Relaxed structures: MgSc2B6

In MgSc2B6, every Sc atom was replaced by Ti, Y or Hf. Each began in the structure of MgSc2B6, and the atoms and the lattice relaxed within its symmetry.

MgSc2B6 (P6/mmm), relaxed in LDA (GPAW):
{"group": "P6/mmm", "cell": {"a": 5.329, "c": 3.453}, "sites": [["B", "6k", 0, 0.3353, 0.5], ["Mg", "1a", 0, 0, 0], ["Sc", "2c", "1/3", "2/3", 0]]}

MgSc2B6 (P6/mmm), relaxed in MS-B86bl (VASP):
{"group": "P6/mmm", "cell": {"a": 5.431, "c": 3.542}, "sites": [["B", "6k", 0, 0.335, 0.5], ["Mg", "1a", 0, 0, 0], ["Sc", "2c", "1/3", "2/3", 0]]}

MgTi2B6 (P6/mmm), relaxed in r2SCAN+SOC (VASP):
{"group": "P6/mmm", "cell": {"a": 5.276, "c": 3.281}, "sites": [["B", "6k", 0, 0.3359, 0.5], ["Mg", "1a", 0, 0, 0], ["Ti", "2c", "1/3", "2/3", 0]]}

MgTi2B6 (P6/mmm), relaxed in MS-B86bl (VASP):
{"group": "P6/mmm", "cell": {"a": 5.293, "c": 3.298}, "sites": [["B", "6k", 0, 0.3362, 0.5], ["Mg", "1a", 0, 0, 0], ["Ti", "2c", "1/3", "2/3", 0]]}

MgTi2B6 (P6/mmm), relaxed in HSE06 (our DFT code):
{"group": "P6/mmm", "cell": {"a": 5.259, "c": 3.259}, "sites": [["B", "6k", 0, 0.3364, 0.5], ["Mg", "1a", 0, 0, 0], ["Ti", "2c", "1/3", "2/3", 0]]}

MgY2B6 (P6/mmm), relaxed in PBEsol (our DFT code):
{"group": "P6/mmm", "cell": {"a": 5.554, "c": 3.756}, "sites": [["B", "6k", 0, 0.3322, 0.5], ["Mg", "1a", 0, 0, 0], ["Y", "2c", "1/3", "2/3", 0]]}

MgY2B6 (P6/mmm), relaxed in LDA (GPAW):
{"group": "P6/mmm", "cell": {"a": 5.5, "c": 3.723}, "sites": [["B", "6k", 0, 0.3314, 0.5], ["Mg", "1a", 0, 0, 0], ["Y", "2c", "1/3", "2/3", 0]]}

MgY2B6 (P6/mmm), relaxed in r2SCAN+SOC (VASP):
{"group": "P6/mmm", "cell": {"a": 5.595, "c": 3.783}, "sites": [["B", "6k", 0, 0.3312, 0.5], ["Mg", "1a", 0, 0, 0], ["Y", "2c", "1/3", "2/3", 0]]}

MgY2B6 (P6/mmm), relaxed in MS-B86bl (VASP):
{"group": "P6/mmm", "cell": {"a": 5.6, "c": 3.8}, "sites": [["B", "6k", 0, 0.3316, 0.5], ["Mg", "1a", 0, 0, 0], ["Y", "2c", "1/3", "2/3", 0]]}

MgY2B6 (P6/mmm), relaxed in HSE06 (our DFT code):
{"group": "P6/mmm", "cell": {"a": 5.579, "c": 3.772}, "sites": [["B", "6k", 0, 0.332, 0.5], ["Mg", "1a", 0, 0, 0], ["Y", "2c", "1/3", "2/3", 0]]}

MgHf2B6 (P6/mmm), relaxed in r2SCAN+SOC (VASP):
{"group": "P6/mmm", "cell": {"a": 5.406, "c": 3.469}, "sites": [["B", "6k", 0, 0.3336, 0.5], ["Hf", "2c", "1/3", "2/3", 0], ["Mg", "1a", 0, 0, 0]]}

MgHf2B6 (P6/mmm), relaxed in MS-B86bl (VASP):
{"group": "P6/mmm", "cell": {"a": 5.412, "c": 3.484}, "sites": [["B", "6k", 0, 0.3342, 0.5], ["Hf", "2c", "1/3", "2/3", 0], ["Mg", "1a", 0, 0, 0]]}

MgHf2B6 (P6/mmm), relaxed in HSE06 (our DFT code):
{"group": "P6/mmm", "cell": {"a": 5.405, "c": 3.472}, "sites": [["B", "6k", 0, 0.334, 0.5], ["Hf", "2c", "1/3", "2/3", 0], ["Mg", "1a", 0, 0, 0]]}

MgTi2B6 (P6/mmm), held on the lattice of MgSc2B6, relaxed in r2SCAN (our DFT code):
{"group": "P6/mmm", "cell": {"a": 5.405, "c": 3.518}, "sites": [["B", "6k", 0, 0.3364, 0.5], ["Mg", "1a", 0, 0, 0], ["Ti", "2c", "1/3", "2/3", 0]]}

MgTi2B6 (P6/mmm), held on the lattice of MgSc2B6, relaxed in PBEsol (our DFT code):
{"group": "P6/mmm", "cell": {"a": 5.379, "c": 3.486}, "sites": [["B", "6k", 0, 0.3367, 0.5], ["Mg", "1a", 0, 0, 0], ["Ti", "2c", "1/3", "2/3", 0]]}

MgTi2B6 (P6/mmm), held on the lattice of MgSc2B6, relaxed in LDA (GPAW):
{"group": "P6/mmm", "cell": {"a": 5.33, "c": 3.453}, "sites": [["B", "6k", 0, 0.3367, 0.5], ["Mg", "1a", 0, 0, 0], ["Ti", "2c", "1/3", "2/3", 0]]}

MgTi2B6 (P6/mmm), held on the lattice of MgSc2B6, relaxed in r2SCAN+SOC (VASP):
{"group": "P6/mmm", "cell": {"a": 5.408, "c": 3.523}, "sites": [["B", "6k", 0, 0.3363, 0.5], ["Mg", "1a", 0, 0, 0], ["Ti", "2c", "1/3", "2/3", 0]]}

MgTi2B6 (P6/mmm), held on the lattice of MgSc2B6, relaxed in MS-B86bl (VASP):
{"group": "P6/mmm", "cell": {"a": 5.431, "c": 3.542}, "sites": [["B", "6k", 0, 0.3366, 0.5], ["Mg", "1a", 0, 0, 0], ["Ti", "2c", "1/3", "2/3", 0]]}

MgTi2B6 (P6/mmm), held on the lattice of MgSc2B6, relaxed in HSE06 (our DFT code):
{"group": "P6/mmm", "cell": {"a": 5.396, "c": 3.506}, "sites": [["B", "6k", 0, 0.3368, 0.5], ["Mg", "1a", 0, 0, 0], ["Ti", "2c", "1/3", "2/3", 0]]}
